Trigonal Na2InBiBr6 from first principles

Na2InBiBr6 was built from K2InBiBr6 (R3) by replacing K by Na.

GPAW relaxed the cell in PBEsol, with GPAW's PBE PAW data sets, plane waves to 550 eV, Gaussian smearing of 0.02 eV. That geometry also served for the hybrid HSE06 (VASP). A copy was also relaxed with the machine-learned potential MACE-MPA-0.

Computing times, on virtual CPUs of a shared Intel Xeon server
Method | k-points | One run
PBEsol (GPAW) | 4×4×4 | 2.6 min on 2 CPUs
r2SCAN (GPAW) | 4×4×4 | 9 min on 6 CPUs
HSE06 (VASP) | 2×2×2 | not given
DD-RSH-CAM (VASP) | 2×2×2 | not given
MACE-MPA-0 | n/a | under 1 s on 1 CPU
One run is the wall time to compute the 10-atom cell from scratch, at fixed geometry with those k-points, plus any analysis of its bands, orbitals and charges, which differs between methods. One run of DD-RSH-CAM (VASP) leaves out the run for its permittivity.

Spin-orbit coupling is left out of the properties listed below, though the crystal holds Bi. The formation energy's elemental references include the Br2 molecule.

Band gap (eV): PBEsol gives 1.96, HSE06 gives 2.64
Formation energy (eV/atom): PBEsol gives −1.172, MACE-MPA-0 gives −1.225
Volume per atom (Å³): PBEsol gives 33.21, MACE-MPA-0 gives 35.80
Bulk modulus (GPa): PBEsol gives 17, MACE-MPA-0 gives 15
Harmonic-mean hole mass (m_e): PBEsol gives 0.65

In PBEsol the gap is indirect; the valence edge is mainly Br p and In s; the conduction edge is mainly Bi p and Br p. r2SCAN in the program GPAW disagrees on the harmonic-mean hole mass, giving 0.85 m_e. TM in the program VASP has no result, as its relaxation didn't settle in 14 steps.

At 0 K, PBEsol finds no imaginary vibration at the zone centre.

The crystal is trigonal (R3). Its primitive cell in extended XYZ format, in Å:
10
Lattice="3.7474 2.1636 6.8268 -3.7474 2.1636 6.8268 0 -4.3271 6.8268" pbc="T T T"
Na 0 0 20.155
Na 0 0 10.186
Br 2.629 -0.031 11.544
Br -1.341 -2.261 11.544
Br -1.287 2.292 11.544
Br 0.919 -2 8.041
Br -2.192 0.204 8.041
Br 1.273 1.796 8.041
In 0 0 16.241
Bi 0 0 6.229